Relaxed structures: Fe3Se4

In Fe3Se4, the spins of the Fe atoms were started parallel, alternating in sign from one plane of Fe to the next, or absent. The atoms, the lattice and the sizes of the moments relaxed in each state.

Fe3Se4 (C2/m), spins ferromagnetic, relaxed in PBEsol (VASP):
{"group": "C2/m", "cell": {"a": 11.787, "b": 3.431, "c": 5.92, "beta": 117.0}, "sites": [["Fe", "2a", 0, 0, 0], ["Fe", "4i", 0.2365, 0.5, 0.6927], ["Se", "4i", 0.1077, 0, 0.4458], ["Se", "4i", 0.1373, 0.5, 0.9807]]}

Fe3Se4 (C2/m), no spin, relaxed in PBEsol (VASP):
{"group": "C2/m", "cell": {"a": 11.507, "b": 3.491, "c": 5.937, "beta": 118.53}, "sites": [["Fe", "2a", 0, 0, 0], ["Fe", "4i", 0.2399, 0.5, 0.706], ["Se", "4i", 0.1108, 0, 0.453], ["Se", "4i", 0.137, 0.5, 0.9805]]}
